Relaxed structures: Nb3Ru

One point defect at a time was put into Nb3Ru: Nb vacancy; Ru vacancy; C interstitial. The perfect cell has 32 atoms. Its lattice was held, and the atoms relaxed.

A neutral Nb vacancy in Nb3Ru (Pm-3n), 32-atom cell, relaxed in r2SCAN:
{"group": "I-4m2", "cell": {"a": 10.283, "c": 10.283}, "sites": [["Nb", "2b", 0, 0, 0.5], ["Nb", "2c", 0, 0.5, 0.25], ["Nb", "2d", 0, 0.5, 0.75], ["Nb", "4e", 0, 0, 0.2194], ["Nb", "4f", 0, 0.5, 0.0005], ["Nb", "16j", 0.1239, 0.2447, 0.6262], ["Nb", "16j", 0.1264, 0.2516, 0.1236], ["Ru", "8i", 0, 0.2466, 0.3731], ["Ru", "8i", 0, 0.2504, 0.8752]]}

A neutral Nb vacancy in Nb3Ru (Pm-3n), 32-atom cell, relaxed in PBEsol:
{"group": "I-4m2", "cell": {"a": 10.205, "c": 10.205}, "sites": [["Nb", "2a", 0, 0, 0], ["Nb", "2c", 0, 0.5, 0.25], ["Nb", "2d", 0, 0.5, 0.75], ["Nb", "4e", 0, 0, 0.2795], ["Nb", "4f", 0, 0.5, 0.5004], ["Nb", "16j", 0.124, 0.2452, 0.1261], ["Nb", "16j", 0.1263, 0.2512, 0.6235], ["Ru", "8i", 0, 0.2469, 0.873], ["Ru", "8i", 0, 0.2511, 0.3751]]}

A neutral Ru vacancy in Nb3Ru (Pm-3n), 32-atom cell, relaxed in r2SCAN:
{"group": "Im-3", "cell": {"a": 10.283}, "sites": [["Nb", "24g", 0, 0.1259, 0.2529], ["Nb", "24g", 0, 0.3748, 0.2509], ["Ru", "6b", 0, 0, 0.5], ["Ru", "8c", 0.25, 0.25, 0.25]]}

A neutral Ru vacancy in Nb3Ru (Pm-3n), 32-atom cell, relaxed in PBEsol:
{"group": "Im-3", "cell": {"a": 10.205}, "sites": [["Nb", "24g", 0, 0.1258, 0.2521], ["Nb", "24g", 0, 0.3748, 0.2508], ["Ru", "6b", 0, 0, 0.5], ["Ru", "8c", 0.25, 0.25, 0.25]]}

A neutral C interstitial in Nb3Ru (Pm-3n), 32-atom cell, relaxed in r2SCAN:
33
Lattice="5.1414 5.1414 5.1414 -5.1414 5.1414 -5.1414 -5.1414 5.1414 5.1414" pbc="T T T"
Nb -3.854 5.222 -2.596
Nb -5.056 7.837 -1.324
Nb -2.622 3.819 -0.079
Nb -7.67 9.038 -0.052
Ru -5.167 5.168 0.002
Nb -2.57 6.335 -0.025
Nb -2.402 8.855 0.286
Nb -0.063 2.598 1.225
Nb 0.062 7.813 1.246
Nb -5.153 7.688 1.268
Nb 1.104 5.349 2.206
Ru -2.583 2.584 2.491
Nb -1.416 5.181 2.518
Ru -7.724 7.774 2.498
Nb -6.434 10.303 2.498
Nb -3.865 10.298 2.515
Ru 2.549 2.65 2.606
Nb -3.932 5.129 2.572
Nb -1.264 10.368 2.607
Ru -2.596 7.688 2.657
C 1.775 4.385 3.817
Nb -5.188 7.705 3.817
Nb -0.035 7.754 3.814
Nb -5.138 12.857 3.82
Ru 0.041 5.159 5.028
Ru -5.204 10.296 4.977
Nb -2.525 11.628 5.028
Ru -5.118 5.168 5.136
Nb 2.531 6.362 5.075
Nb -2.589 6.458 5.136
Nb -2.595 9.027 5.119
Nb -0.025 7.726 6.388
Nb -1.389 10.282 7.7

A neutral C interstitial in Nb3Ru (Pm-3n), 32-atom cell, relaxed in PBEsol:
33
Lattice="5.1027 5.1027 5.1027 -5.1027 5.1027 -5.1027 -5.1027 5.1027 5.1027" pbc="T T T"
Nb -3.827 5.184 -2.576
Nb -5.02 7.775 -1.314
Nb -2.603 3.786 -0.076
Nb -7.612 8.969 -0.053
Ru -5.128 5.128 0.002
Nb -2.555 6.288 -0.025
Nb -2.375 8.788 0.292
Nb -0.059 2.579 1.216
Nb 0.061 7.753 1.237
Nb -5.114 7.634 1.258
Nb 1.095 5.318 2.182
Ru -2.564 2.565 2.472
Nb -1.405 5.138 2.499
Ru -7.663 7.721 2.483
Nb -6.386 10.229 2.476
Nb -3.836 10.221 2.493
Ru 2.529 2.637 2.591
Nb -3.907 5.09 2.55
Ru -2.578 7.627 2.642
Nb -1.256 10.29 2.588
C 1.75 4.34 3.788
Nb -5.147 7.648 3.788
Nb -0.031 7.695 3.786
Nb -5.1 12.764 3.791
Ru -5.169 10.218 4.935
Ru 0.047 5.119 4.985
Nb 2.516 6.307 5.031
Nb -2.505 11.539 4.989
Ru -5.075 5.132 5.094
Nb -2.567 6.409 5.101
Nb -2.575 8.959 5.084
Nb -0.025 7.668 6.34
Nb -1.386 10.209 7.649
